Crystal record: IrTaO4 (I41md)

IrTaO4 was built from TiTaO4 (I41md) by replacing Ti by Ir.

Our DFT code relaxed the cell in r2SCAN, with our DFT code's soft PAW datasets, plane waves to 500 eV, Gaussian smearing of 0.1 eV. A copy was also relaxed with the hybrid HSE06 (our DFT code), PBEsol (our DFT code) and the machine-learned potential SevenNet-l3i5.

Computing times, on virtual CPUs of a shared AMD EPYC server
Method | k-points | One run
r2SCAN (our DFT code) | 7×7×7 | 81 s on 1 CPU
PBEsol (our DFT code) | 7×7×7 | 44 s on 1 CPU
SCAN (VASP) | 7×7×7 | not given
OFR2 (VASP) | 7×7×7 | not given
N12-SX (VASP) | 4×4×4 | not given
HSE06 (our DFT code) | 7×7×7 | 2.2 min on 8 CPUs
SevenNet-l3i5 | n/a | under 1 s on 1 CPU
One run is the wall time to compute the 12-atom cell from scratch, at fixed geometry with those k-points, plus any analysis of its bands, orbitals and charges, which differs between methods.

Spin-orbit coupling is left out of the properties listed below, though the crystal holds Ir.

The crystal is tetragonal (I41md). Its primitive cell in POSCAR format:
IrTaO4
1.0
-3.378 3.378 2.985
3.378 -3.378 2.985
3.378 3.378 -2.985
O Ir Ta
8 2 2
Direct
0.6881 0.4903 0.1978
0.2403 0.5425 0.3022
0.2925 0.4903 0.8022
0.2403 0.9381 0.6978
0.2162 0.0107 0.2055
0.7607 0.0553 0.2945
0.8053 0.0107 0.7945
0.7607 0.4662 0.7055
0.7516 0.7516 0
0.5016 0.0016 0.5
0.2325 0.2325 0
0.9825 0.4825 0.5

Ta has 6 O at 1.92 to 2.04 Å; Ir has 6 O at 1.99 to 2.08 Å.

At 0 K, r2SCAN finds no imaginary vibration at the zone centre.

Property | r2SCAN | HSE06 | PBEsol | SevenNet-l3i5
Band gap (eV) | 1.40 | 2.50 | 1.02 | n/a
Formation energy (eV/atom) | −2.062 | −1.968 | −1.904 | −1.845
Volume per atom (Å³) | 11.35 | 11.27 | 11.23 | 11.68
Bulk modulus (GPa) | n/a | 271 | 267 | 249
Harmonic-mean electron mass (m_e) | 2.834 | 2.213 | 1.438 | n/a
Harmonic-mean hole mass (m_e) | 1.24 | 1.21 | 1.13 | n/a
Shear modulus (GPa) | n/a | 96 | 89 | 72

In r2SCAN the valence edge is mainly Ir d and O p; the conduction edge is mainly Ta d and Ir d.